Relaxed structures: Si4C3Ge

In Si4C3Ge, one Ge atom in 4 was replaced by P or As. All runs used one cell of 32 atoms, in which the atoms and the lattice relaxed.

P substituting for Ge in Si4C3Ge (Amm2), 1 in 4, relaxed in PBEsol (VASP):
{"group": "Imm2", "cell": {"a": 6.623, "b": 12.762, "c": 9.358}, "sites": [["C", "2a", 0, 0, 0.4988], ["C", "2b", 0, 0.5, 0.5005], ["C", "4d", 0, 0.2494, 0.5006], ["C", "8e", 0.2443, 0.1236, 0.7555], ["C", "8e", 0.2462, 0.1242, 0.2452], ["Ge", "2b", 0, 0.5, 0.991], ["Ge", "4d", 0, 0.2596, 0.9899], ["P", "2a", 0, 0, 0.9983], ["Si", "4c", 0.219, 0, 0.3597], ["Si", "4c", 0.2264, 0.5, 0.3667], ["Si", "4d", 0, 0.1242, 0.6264], ["Si", "4d", 0, 0.129, 0.1475], ["Si", "4d", 0, 0.3743, 0.6248], ["Si", "4d", 0, 0.3782, 0.1663], ["Si", "8e", 0.2182, 0.2484, 0.3612]]}

As substituting for Ge in Si4C3Ge (Amm2), 1 in 4, relaxed in PBEsol (VASP):
{"group": "Imm2", "cell": {"a": 6.672, "b": 12.543, "c": 9.461}, "sites": [["As", "2a", 0, 0, 0.0081], ["C", "2a", 0, 0, 0.4999], ["C", "2b", 0, 0.5, 0.4906], ["C", "4d", 0, 0.2506, 0.5021], ["C", "8e", 0.2419, 0.1254, 0.2467], ["C", "8e", 0.2436, 0.1267, 0.7556], ["Ge", "2b", 0, 0.5, 0.0291], ["Ge", "4d", 0, 0.2762, 0.0045], ["Si", "4c", 0.2066, 0, 0.6464], ["Si", "4c", 0.21, 0.5, 0.6358], ["Si", "4d", 0, 0.1254, 0.3742], ["Si", "4d", 0, 0.1357, 0.8524], ["Si", "4d", 0, 0.3736, 0.3735], ["Si", "4d", 0, 0.4002, 0.8211], ["Si", "8e", 0.2235, 0.249, 0.6358]]}
